Relaxed structures: Li2O

In Li2O, one Li atom in 32 was replaced by Zr, Hf or Re. All runs used one cell of 48 atoms, in which the atoms and the lattice relaxed.

Li2O (Fm-3m), relaxed in CAM-B3LYP:
{"group": "Fm-3m", "cell": {"a": 4.537}, "sites": [["Li", "8c", 0.25, 0.25, 0.25], ["O", "4a", 0, 0, 0]]}

Zr substituting for Li in Li2O (Fm-3m), 1 in 32, relaxed in PBEsol:
48
Lattice="4.724 -4.7922 4.8442 4.722 4.791 -4.8433 4.7228 4.561 4.6141" pbc="T T T"
Li 3.578 3.541 -3.517
Li 6.138 3.331 -3.349
Li 3.532 3.342 -1.23
Li 5.771 3.406 -1.076
Li 5.915 5.759 -1.083
O 2.513 2.161 -0.125
O 7.118 7.031 -0.137
O 6.994 2.37 -0.042
O 4.718 4.587 -0.008
Li 8.302 3.524 0.963
Li 8.269 5.814 1.028
Li 10.588 5.812 1.03
Li 3.732 1.139 1.143
Li 5.85 1.138 1.144
Li 7.95 1.137 1.141
Zr 10.54 1.136 1.144
Li 3.64 3.471 1.183
Li 5.95 3.472 1.197
O 7.118 4.597 2.195
O 9.467 6.862 2.249
O 6.994 -0.093 2.328
O 4.783 2.343 2.343
O 2.512 0.114 2.412
O 9.291 1.829 2.562
Li 10.621 3.342 3.321
Li 5.769 -1.126 3.359
Li 8.312 5.552 3.372
Li 10.632 5.678 3.388
Li 3.461 -3.331 3.52
Li 3.531 -1.067 3.521
Li 5.909 1.162 3.515
Li 3.589 1.284 3.528
Li 8.21 3.213 3.45
Li 12.933 3.623 3.454
Li 8.182 0.816 3.606
Li 5.898 3.499 3.577
O 4.569 -4.342 4.565
O 9.506 4.495 4.558
O 4.745 -0.027 4.653
O 7.096 2.149 4.716
Li 6.141 -1.059 5.634
Li 8.362 3.369 5.72
Li 10.673 3.365 5.702
Li 8.264 1.023 5.871
Li 10.62 1.022 5.873
O 9.442 2.25 6.907
O 7.097 -0.104 7.028
Li 10.642 1.082 7.984

Zr substituting for Li in Li2O (Fm-3m), 1 in 32, relaxed in HSE06:
48
Lattice="4.7138 -4.7816 4.8383 4.7121 4.7806 -4.8377 4.7127 4.5428 4.6004" pbc="T T T"
Li 3.556 3.529 -3.506
Li 6.138 3.328 -3.352
Li 3.558 3.333 -1.222
Li 5.794 3.419 -1.089
Li 5.891 5.756 -1.079
O 2.496 2.177 -0.153
O 7.103 7.01 -0.134
O 6.976 2.365 -0.041
O 4.714 4.57 -0.012
Li 8.27 3.518 0.952
Li 5.897 5.796 1.021
Li 8.266 5.795 1.021
Li 10.578 5.794 1.022
Li 3.717 1.134 1.139
Li 5.833 1.134 1.141
Li 7.922 1.133 1.138
Zr 10.508 1.132 1.141
Li 3.627 3.461 1.178
Li 5.931 3.459 1.185
O 7.103 4.581 2.176
O 9.453 6.851 2.232
O 6.975 -0.097 2.32
O 4.771 2.329 2.336
O 2.497 0.09 2.432
O 9.252 1.803 2.563
Li 10.602 3.337 3.316
Li 5.793 -1.15 3.366
Li 8.193 3.193 3.442
Li 12.907 3.617 3.441
Li 8.278 5.534 3.361
Li 10.6 5.671 3.375
Li 3.439 -3.32 3.513
Li 3.556 -1.067 3.505
Li 5.887 1.141 3.506
Li 3.564 1.277 3.518
Li 8.15 0.807 3.602
Li 5.888 3.476 3.562
O 9.484 4.482 4.544
O 4.541 -4.314 4.552
O 4.742 -0.044 4.649
O 7.084 2.122 4.704
Li 6.141 -1.064 5.63
Li 8.341 3.35 5.704
Li 10.644 3.351 5.694
Li 8.256 1.014 5.858
O 9.428 2.24 6.892
O 7.084 -0.094 7.014
Li 10.608 1.057 7.959

Hf substituting for Li in Li2O (Fm-3m), 1 in 32, relaxed in PBEsol:
48
Lattice="4.7896 -4.6917 4.6574 4.6622 4.5596 -4.6622 4.6574 4.6917 4.7896" pbc="T T T"
O 7.097 4.953 -2.064
Li 5.878 1.131 -1.179
Li 8.169 1.323 -1.211
Li 5.797 3.5 -1.153
Li 3.51 3.237 -1.148
Li 8.23 6.015 -1.018
O 2.522 1.851 -0.161
O 9.215 0.261 -0.079
O 6.951 2.349 -0.003
O 4.615 4.583 0.118
O 9.343 4.626 0.098
Li 8.052 3.505 1.094
Li 8.304 -1.191 1.222
Li 3.811 1.072 1.226
Li 5.916 1.112 1.177
Hf 1.21 1.155 1.151
Li 8.028 1.171 1.213
Li 5.768 3.459 1.187
Li 5.841 5.803 1.235
Li 5.964 -1.233 1.251
Li 8.198 5.823 1.272
Li 10.296 3.597 1.512
O 7.008 4.566 2.318
O 7.032 -0.109 2.403
O 4.764 2.343 2.397
O 9.369 6.862 2.439
O 9.321 2.063 2.487
O 11.71 4.626 2.465
Li 5.793 5.764 3.34
Li 3.533 -0.928 3.505
Li 5.877 1.083 3.549
Li 8.262 3.246 3.546
Li 6.01 3.374 3.484
Li 8.262 5.518 3.546
Li 5.835 -1.232 3.609
Li 8.214 0.889 3.594
Li 10.595 1.171 3.781
Li 10.714 3.505 3.756
O 7.086 2.182 4.723
O 9.49 4.566 4.8
O 11.811 2.349 4.857
Li 8.324 3.374 5.798
Li 5.922 1.082 5.886
Li 8.259 1.083 5.931
Li 5.904 3.138 5.904
Li 8.199 -1.232 5.973
O 9.411 2.343 7.044
Li 8.303 -0.928 8.275
